Relaxed structures: Zn5Se3Te2

Films of Zn5Se3Te2 with (100) faces were cut to different thicknesses. Each has the bulk's composition, and bare surfaces. Indices refer to the conventional cell of the ordered crystal (Imm2). On the cubic axes of the simpler crystal in which Se and Te aren't told apart, (100) is of the type {110}. The in-plane lattice was held at the bulk's, and all atoms relaxed.

Zn5Se3Te2 (Imm2), relaxed in PBE (CP2K):
{"group": "Imm2", "cell": {"a": 4.204, "b": 21.028, "c": 5.915}, "sites": [["Se", "2b", 0, 0.5, 0.7532], ["Se", "4d", 0, 0.0936, 0.7495], ["Te", "4d", 0, 0.3024, 0.75], ["Zn", "2a", 0, 0, 0.0144], ["Zn", "4d", 0, 0.1923, 0.9795], ["Zn", "4d", 0, 0.4054, 0.0122]]}

The (100) surface of Zn5Se3Te2 (Imm2), 4.1 Å film, relaxed in PBEsol (VASP):
20
Lattice="5.7874 0 0 0 20.5863 0 0 0 15.0553" pbc="T T F"
Te 4.129 6.163 6.126
Te 4.129 14.424 6.126
Se 4.113 10.293 6.34
Se 4.122 1.996 6.424
Se 4.122 18.59 6.424
Zn 3.15 4.036 7.24
Zn 3.076 8.289 7.152
Zn 3.076 12.297 7.152
Zn 3.15 16.55 7.24
Zn 3.101 0 7.279
Zn 0.257 6.257 7.815
Zn 0.208 10.293 7.776
Zn 0.257 14.33 7.815
Zn 0.183 2.004 7.904
Zn 0.183 18.582 7.904
Se 1.229 8.297 8.632
Se 1.229 12.289 8.632
Se 1.22 0 8.716
Te 1.236 4.131 8.929
Te 1.236 16.456 8.929

The (100) surface of Zn5Se3Te2 (Imm2), 6.2 Å film, relaxed in PBEsol (VASP):
30
Lattice="5.7874 0 0 0 20.5863 0 0 0 17.1107" pbc="T T F"
Te 4.36 6.225 6.214
Te 4.36 14.361 6.214
Se 4.322 1.952 6.404
Se 4.271 10.293 6.442
Se 4.322 18.635 6.404
Zn 3.233 4.016 6.894
Zn 3.233 16.57 6.894
Zn 3.083 0 6.999
Zn 3.062 8.305 6.979
Zn 3.062 12.281 6.979
Se 1.24 0 8.555
Zn 5.494 1.961 8.555
Te 1.262 4.091 8.555
Zn 5.582 6.286 8.555
Se 1.235 8.305 8.555
Zn 5.509 10.293 8.555
Se 1.235 12.281 8.555
Zn 5.582 14.3 8.555
Te 1.262 16.495 8.555
Zn 5.494 18.626 8.555
Zn 3.083 0 10.112
Zn 3.062 8.305 10.131
Zn 3.062 12.281 10.131
Zn 3.233 4.016 10.216
Zn 3.233 16.57 10.216
Se 4.322 1.952 10.707
Se 4.271 10.293 10.669
Se 4.322 18.635 10.707
Te 4.36 6.225 10.896
Te 4.36 14.361 10.896

The (100) surface of Zn5Se3Te2 (Imm2), 8.2 Å film, relaxed in PBEsol (VASP):
40
Lattice="5.7874 0 0 0 20.5863 0 0 0 19.166" pbc="T T F"
Te 4.345 6.225 6.13
Te 4.345 14.361 6.13
Se 4.321 1.933 6.4
Se 4.283 10.293 6.414
Se 4.321 18.653 6.4
Zn 3.3 4.017 6.957
Zn 3.3 16.569 6.957
Zn 3.118 0 7.13
Zn 3.132 8.301 7.061
Zn 3.132 12.285 7.061
Zn 5.704 6.286 8.356
Zn 5.614 10.293 8.43
Zn 5.704 14.301 8.356
Zn 5.579 1.962 8.465
Zn 5.579 18.624 8.465
Te 1.333 4.084 8.607
Se 1.304 8.311 8.614
Se 1.304 12.275 8.614
Te 1.333 16.503 8.607
Se 1.29 0 8.675
Se 4.183 10.293 10.491
Se 4.198 1.982 10.552
Te 4.226 6.209 10.559
Te 4.226 14.377 10.559
Se 4.198 18.604 10.552
Zn 2.721 0 10.736
Zn 2.686 8.331 10.701
Zn 2.686 12.255 10.701
Zn 2.811 4.007 10.81
Zn 2.811 16.579 10.81
Zn 0.224 10.293 12.036
Zn 0.238 1.992 12.105
Zn 0.238 18.594 12.105
Zn 0.407 6.276 12.209
Zn 0.407 14.31 12.209
Se 1.389 0 12.752
Se 1.428 8.36 12.766
Se 1.428 12.226 12.766
Te 1.451 4.068 13.036
Te 1.451 16.518 13.036
